CsRbLi2Te2 (P4mm)

The starting structure is a calculated one from the Open Quantum Materials Database.

Method
VASP relaxed the cell in PBEsol, with PBE PAW potentials (Li_sv, Rb_sv, Te, Cs_sv), a 520 eV cutoff, Gaussian smearing of 0.02 eV. That geometry also served for the hybrid HSE06 (PySCF). A copy was also relaxed with the machine-learned potential MACE-MPA-0 and r2SCAN (GPAW).

Computing times, on virtual CPUs of a shared AMD EPYC server
Method | k-points | One run
PBEsol (VASP) | 6×6×4 | not given
r2SCAN (GPAW) | 6×6×4 | 3.6 min on 2 CPUs
HSE06 (PySCF) | 3×3×2 | not given
ωB97X (VASP) | 4×4×2 | not given
MACE-MPA-0 | n/a | under 1 s on 1 CPU
One run is the wall time to compute the 6-atom cell from scratch, at fixed geometry with those k-points, plus any analysis of its bands, orbitals and charges, which differs between methods. Semilocal runs correct the energies, forces and stresses of ωB97X (VASP) for a coarse k-mesh, and a single run's time leaves them out.

Spin-orbit coupling is left out of the properties listed below, though the crystal holds Te.

Structure
The crystal is tetragonal, P4mm (No. 99), with a = 4.940 Å, c = 8.068 Å. Its sites are Li 2c (0, 1/2, 0.657); Rb 1b (1/2, 1/2, 0.330); Te 1a (0, 0, 0.475), 1b (1/2, 1/2, 0.835); Cs 1a (0, 0, 0.000).

Stability
At 0 K, PBEsol finds no imaginary vibration at the zone centre.

Properties
Band gap (eV): PBEsol gives 2.23, HSE06 gives 2.99, r2SCAN gives 2.75
Formation energy (eV/atom): PBEsol gives −1.069, MACE-MPA-0 gives −1.078, r2SCAN gives −1.250
Volume per atom (Å³): PBEsol gives 32.82, MACE-MPA-0 gives 34.74, r2SCAN gives 34.44
Mean static permittivity: PBEsol gives 8.7
Bulk modulus (GPa): PBEsol gives 18, MACE-MPA-0 gives 16, r2SCAN gives 17
Harmonic-mean electron mass (m_e): PBEsol gives 0.237, r2SCAN gives 0.270
Harmonic-mean hole mass (m_e): PBEsol gives 0.70, r2SCAN gives 0.80

In PBEsol the gap is indirect; the valence edge is mainly Te p; the conduction edge is mainly Te s and Rb s. ωB97X typically makes a semiconductor's gap 4.2 eV too wide. The hybrid ωB97X in the program VASP disagrees on the band gap, giving 6.97 eV.